Relaxed structures: CeLi2In

The In and Ce atoms of CeLi2In were arranged in different patterns on the sites that they share. All patterns used one cell of 16 atoms with 8 of these sites, and the atoms and the lattice relaxed.

CeLi2In (P4/mmm), P4/mmm order with 67% unlike pairs, spin-polarized, relaxed in PBEsol (VASP):
{"group": "P4/mmm", "cell": {"a": 4.99, "c": 3.331}, "sites": [["Ce", "1c", 0.5, 0.5, 0], ["In", "1a", 0, 0, 0], ["Li", "2e", 0, 0.5, 0.5]]}

CeLi2In (P4/mmm), P4/mmm order with 33% unlike pairs, relaxed in PBEsol (VASP):
{"group": "P4/mmm", "cell": {"a": 2.966, "c": 9.251}, "sites": [["Ce", "1a", 0, 0, 0], ["In", "1b", 0, 0, 0.5], ["Li", "2h", 0.5, 0.5, 0.2872]]}
